Relaxed structures: Ba4Zn2Sb3P

In Ba4Zn2Sb3P, every Zn atom was replaced by Cu or Cd. Each began in the structure of Ba4Zn2Sb3P, and the atoms and the lattice relaxed within its symmetry.

Ba4Zn2Sb3P (Cm), relaxed in r2SCAN (our DFT code):
{"group": "Cm", "cell": {"a": 15.494, "b": 6.868, "c": 7.16, "beta": 115.66}, "sites": [["Ba", "2a", 0.1341, 0.5, 0.448], ["Ba", "2a", 0.1364, 0, 0.8357], ["Ba", "2a", 0.3534, 0.5, 0.1456], ["Ba", "2a", 0.3677, 0, 0.5713], ["P", "2a", 0.1028, 0.5, 0.9038], ["Sb", "2a", 0.1113, 0, 0.3093], ["Sb", "2a", 0.3888, 0, 0.0992], ["Sb", "2a", 0.3912, 0.5, 0.6882], ["Zn", "4b", 0.0072, 0.2655, 0.9994]]}

Ba4Zn2Sb3P (Cm), relaxed in r2SCAN+rVV10 (our DFT code):
{"group": "Cm", "cell": {"a": 15.393, "b": 6.823, "c": 7.115, "beta": 115.58}, "sites": [["Ba", "2a", 0.1341, 0.5, 0.4495], ["Ba", "2a", 0.1366, 0, 0.8346], ["Ba", "2a", 0.3526, 0.5, 0.1459], ["Ba", "2a", 0.3675, 0, 0.571], ["P", "2a", 0.1034, 0.5, 0.9028], ["Sb", "2a", 0.1117, 0, 0.3098], ["Sb", "2a", 0.3886, 0, 0.0996], ["Sb", "2a", 0.3909, 0.5, 0.6876], ["Zn", "4b", 0.0073, 0.2652, 0.9996]]}

Ba4Zn2Sb3P (Cm), relaxed in AM05 (SIESTA):
{"group": "Cm", "cell": {"a": 15.292, "b": 6.786, "c": 7.099, "beta": 115.4}, "sites": [["Ba", "2a", 0.1329, 0.5, 0.448], ["Ba", "2a", 0.1351, 0, 0.8322], ["Ba", "2a", 0.3536, 0.5, 0.1475], ["Ba", "2a", 0.3688, 0, 0.574], ["P", "2a", 0.1048, 0.5, 0.8994], ["Sb", "2a", 0.1133, 0, 0.3099], ["Sb", "2a", 0.387, 0, 0.101], ["Sb", "2a", 0.3896, 0.5, 0.6886], ["Zn", "4b", 0.0075, 0.2676, 0.9997]]}

Ba4Cu2Sb3P (Cm), relaxed in PBEsol (our DFT code):
{"group": "Cm", "cell": {"a": 15.321, "b": 6.54, "c": 7.007, "beta": 115.78}, "sites": [["Ba", "2a", 0.1353, 0.5, 0.4492], ["Ba", "2a", 0.1359, 0, 0.8367], ["Ba", "2a", 0.3522, 0.5, 0.15], ["Ba", "2a", 0.3662, 0, 0.5683], ["Cu", "4b", 0.01, 0.2791, 0.9986], ["P", "2a", 0.1014, 0.5, 0.8998], ["Sb", "2a", 0.1023, 0, 0.2961], ["Sb", "2a", 0.3909, 0, 0.0931], ["Sb", "2a", 0.3956, 0.5, 0.7095]]}

Ba4Cu2Sb3P (Cm), relaxed in r2SCAN+rVV10 (our DFT code):
{"group": "Cm", "cell": {"a": 15.448, "b": 6.616, "c": 7.062, "beta": 115.74}, "sites": [["Ba", "2a", 0.1354, 0.5, 0.4488], ["Ba", "2a", 0.1363, 0, 0.837], ["Ba", "2a", 0.3522, 0.5, 0.1499], ["Ba", "2a", 0.3659, 0, 0.5675], ["Cu", "4b", 0.0096, 0.2779, 0.9983], ["P", "2a", 0.1017, 0.5, 0.9037], ["Sb", "2a", 0.1031, 0, 0.2969], ["Sb", "2a", 0.3911, 0, 0.0927], ["Sb", "2a", 0.3952, 0.5, 0.7069]]}

Ba4Cu2Sb3P (Cm), relaxed in HSE06 (our DFT code):
{"group": "Cm", "cell": {"a": 15.544, "b": 6.659, "c": 7.104, "beta": 115.8}, "sites": [["Ba", "2a", 0.135, 0.5, 0.4463], ["Ba", "2a", 0.1357, 0, 0.8395], ["Ba", "2a", 0.3526, 0.5, 0.1473], ["Ba", "2a", 0.3676, 0, 0.5699], ["Cu", "4b", 0.0095, 0.2774, 0.9988], ["P", "2a", 0.1021, 0.5, 0.9023], ["Sb", "2a", 0.1032, 0, 0.2998], ["Sb", "2a", 0.3903, 0, 0.0913], ["Sb", "2a", 0.3945, 0.5, 0.7059]]}

Ba4Cu2Sb3P (Cm), relaxed in AM05 (SIESTA):
{"group": "Cm", "cell": {"a": 15.323, "b": 6.598, "c": 7.047, "beta": 115.61}, "sites": [["Ba", "2a", 0.1343, 0.5, 0.4471], ["Ba", "2a", 0.1354, 0, 0.8359], ["Ba", "2a", 0.353, 0.5, 0.1501], ["Ba", "2a", 0.3671, 0, 0.5708], ["Cu", "4b", 0.0102, 0.2796, 0.9986], ["P", "2a", 0.1023, 0.5, 0.8987], ["Sb", "2a", 0.104, 0, 0.2982], ["Sb", "2a", 0.3894, 0, 0.0947], ["Sb", "2a", 0.3942, 0.5, 0.7071]]}

Ba4Cd2Sb3P (Cm), relaxed in PBEsol (our DFT code):
{"group": "Cm", "cell": {"a": 15.436, "b": 6.895, "c": 7.279, "beta": 115.89}, "sites": [["Ba", "2a", 0.1331, 0.5, 0.4637], ["Ba", "2a", 0.1362, 0, 0.8256], ["Ba", "2a", 0.3483, 0.5, 0.1439], ["Ba", "2a", 0.3692, 0, 0.5697], ["Cd", "4b", 0.0084, 0.2628, 0.0041], ["P", "2a", 0.108, 0.5, 0.8781], ["Sb", "2a", 0.1197, 0, 0.327], ["Sb", "2a", 0.3833, 0, 0.1092], ["Sb", "2a", 0.3855, 0.5, 0.6745]]}

Ba4Cd2Sb3P (Cm), relaxed in r2SCAN+rVV10 (our DFT code):
{"group": "Cm", "cell": {"a": 15.599, "b": 6.971, "c": 7.324, "beta": 115.97}, "sites": [["Ba", "2a", 0.134, 0.5, 0.4636], ["Ba", "2a", 0.137, 0, 0.8272], ["Ba", "2a", 0.3484, 0.5, 0.145], ["Ba", "2a", 0.3681, 0, 0.5674], ["Cd", "4b", 0.008, 0.262, 0.0033], ["P", "2a", 0.1085, 0.5, 0.8822], ["Sb", "2a", 0.1186, 0, 0.3273], ["Sb", "2a", 0.3837, 0, 0.1073], ["Sb", "2a", 0.3858, 0.5, 0.6734]]}

Ba4Cd2Sb3P (Cm), relaxed in HSE06 (our DFT code):
{"group": "Cm", "cell": {"a": 15.636, "b": 6.995, "c": 7.404, "beta": 116.21}, "sites": [["Ba", "2a", 0.1335, 0.5, 0.4673], ["Ba", "2a", 0.1366, 0, 0.8246], ["Ba", "2a", 0.3481, 0.5, 0.1453], ["Ba", "2a", 0.3688, 0, 0.5659], ["Cd", "4b", 0.0085, 0.2628, 0.0038], ["P", "2a", 0.1074, 0.5, 0.8791], ["Sb", "2a", 0.1183, 0, 0.3265], ["Sb", "2a", 0.3841, 0, 0.1079], ["Sb", "2a", 0.3862, 0.5, 0.6758]]}

Ba4Cd2Sb3P (Cm), relaxed in AM05 (SIESTA):
{"group": "Cm", "cell": {"a": 15.467, "b": 6.918, "c": 7.336, "beta": 115.8}, "sites": [["Ba", "2a", 0.1319, 0.5, 0.462], ["Ba", "2a", 0.1355, 0, 0.8222], ["Ba", "2a", 0.3487, 0.5, 0.1459], ["Ba", "2a", 0.3705, 0, 0.5707], ["Cd", "4b", 0.0085, 0.2625, 0.0043], ["P", "2a", 0.1084, 0.5, 0.8783], ["Sb", "2a", 0.1211, 0, 0.3274], ["Sb", "2a", 0.3826, 0, 0.11], ["Sb", "2a", 0.3844, 0.5, 0.675]]}

Ba4Cd2Sb3P (Cm), held on the lattice of Ba4Zn2Sb3P, relaxed in r2SCAN (our DFT code):
{"group": "Cm", "cell": {"a": 15.495, "b": 6.868, "c": 7.16, "beta": 115.66}, "sites": [["Ba", "2a", 0.1349, 0.5, 0.463], ["Ba", "2a", 0.1379, 0, 0.8289], ["Ba", "2a", 0.3469, 0.5, 0.1436], ["Ba", "2a", 0.3672, 0, 0.5672], ["Cd", "4b", 0.0075, 0.2606, 0.0033], ["P", "2a", 0.1096, 0.5, 0.8847], ["Sb", "2a", 0.1201, 0, 0.3297], ["Sb", "2a", 0.3829, 0, 0.1066], ["Sb", "2a", 0.3854, 0.5, 0.6697]]}

Ba4Cd2Sb3P (Cm), held on the lattice of Ba4Zn2Sb3P, relaxed in PBEsol (our DFT code):
{"group": "Cm", "cell": {"a": 15.249, "b": 6.76, "c": 7.054, "beta": 115.51}, "sites": [["Ba", "2a", 0.1343, 0.5, 0.4619], ["Ba", "2a", 0.1372, 0, 0.8272], ["Ba", "2a", 0.3464, 0.5, 0.1426], ["Ba", "2a", 0.3683, 0, 0.5704], ["Cd", "4b", 0.0076, 0.2604, 0.0043], ["P", "2a", 0.1096, 0.5, 0.8818], ["Sb", "2a", 0.1222, 0, 0.3305], ["Sb", "2a", 0.382, 0, 0.1083], ["Sb", "2a", 0.3848, 0.5, 0.6687]]}

Ba4Cd2Sb3P (Cm), held on the lattice of Ba4Zn2Sb3P, relaxed in r2SCAN+rVV10 (our DFT code):
{"group": "Cm", "cell": {"a": 15.393, "b": 6.823, "c": 7.116, "beta": 115.58}, "sites": [["Ba", "2a", 0.1349, 0.5, 0.4624], ["Ba", "2a", 0.138, 0, 0.8283], ["Ba", "2a", 0.3467, 0.5, 0.144], ["Ba", "2a", 0.3673, 0, 0.5677], ["Cd", "4b", 0.0074, 0.2603, 0.0034], ["P", "2a", 0.1101, 0.5, 0.8848], ["Sb", "2a", 0.1206, 0, 0.3302], ["Sb", "2a", 0.3825, 0, 0.107], ["Sb", "2a", 0.3851, 0.5, 0.6689]]}

Ba4Cd2Sb3P (Cm), held on the lattice of Ba4Zn2Sb3P, relaxed in HSE06 (our DFT code):
{"group": "Cm", "cell": {"a": 15.464, "b": 6.863, "c": 7.165, "beta": 115.69}, "sites": [["Ba", "2a", 0.1348, 0.5, 0.4646], ["Ba", "2a", 0.1378, 0, 0.8271], ["Ba", "2a", 0.3464, 0.5, 0.144], ["Ba", "2a", 0.3677, 0, 0.5668], ["Cd", "4b", 0.0077, 0.2606, 0.0037], ["P", "2a", 0.1092, 0.5, 0.8832], ["Sb", "2a", 0.1205, 0, 0.3294], ["Sb", "2a", 0.3828, 0, 0.1066], ["Sb", "2a", 0.3854, 0.5, 0.6708]]}

Ba4Cd2Sb3P (Cm), held on the lattice of Ba4Zn2Sb3P, relaxed in AM05 (SIESTA):
{"group": "Cm", "cell": {"a": 15.291, "b": 6.786, "c": 7.099, "beta": 115.39}, "sites": [["Ba", "2a", 0.1334, 0.5, 0.4604], ["Ba", "2a", 0.1365, 0, 0.824], ["Ba", "2a", 0.3467, 0.5, 0.1445], ["Ba", "2a", 0.3697, 0, 0.5713], ["Cd", "4b", 0.0077, 0.26, 0.0047], ["P", "2a", 0.1099, 0.5, 0.8825], ["Sb", "2a", 0.1237, 0, 0.3304], ["Sb", "2a", 0.3812, 0, 0.1082], ["Sb", "2a", 0.3836, 0.5, 0.6693]]}
